Relaxed structures: Pt2Se3Te

In a sheet of Pt2Se3Te, every Pt atom was replaced by Zr or Sn. Each began in the structure of Pt2Se3Te, and the atoms and the in-plane lattice relaxed within its symmetry.

A sheet of Pt2Se3Te, relaxed in PBE+D3(BJ) (GPAW):
6
Lattice="-3.8161 0 0 1.9081 -3.3049 0 0 0 20.5285" pbc="T T F"
Se 0 0 6.428
Pt 0 -2.203 7.714
Se -1.908 -1.102 8.96
Te 0 0 11.358
Pt 0 -2.203 12.768
Se -1.908 -1.102 14.1

A sheet of Zr2Se3Te, relaxed in PBE+D3(BJ) (GPAW):
6
Lattice="-3.7627 0 0 1.8813 -3.2586 0 0 0 22.2271" pbc="T T F"
Se 0 0 6.313
Zr 0 -2.172 7.9
Se -1.881 -1.086 9.492
Te 0 0 12.434
Zr 0 -2.172 14.355
Se -1.881 -1.086 15.897

A sheet of Sn2Se3Te, relaxed in PBE+D3(BJ) (GPAW):
6
Lattice="-3.873 0 0 1.9365 -3.3541 0 0 0 22.1234" pbc="T T F"
Se 0 0 6.278
Sn 0 -2.236 7.858
Se -1.937 -1.118 9.455
Te 0 0 12.383
Sn 0 -2.236 14.261
Se -1.937 -1.118 15.848

A sheet of Sn2Se3Te, held on the lattice of Pt2Se3Te, relaxed in PBE+D3(BJ) (GPAW):
6
Lattice="-3.8153 0 0 1.9076 -3.3041 0 0 0 20.5285" pbc="T T F"
Se 0 0 5.422
Sn 0 -2.203 7.021
Se -1.908 -1.101 8.637
Te 0 0 11.609
Sn 0 -2.203 13.518
Se -1.908 -1.101 15.121
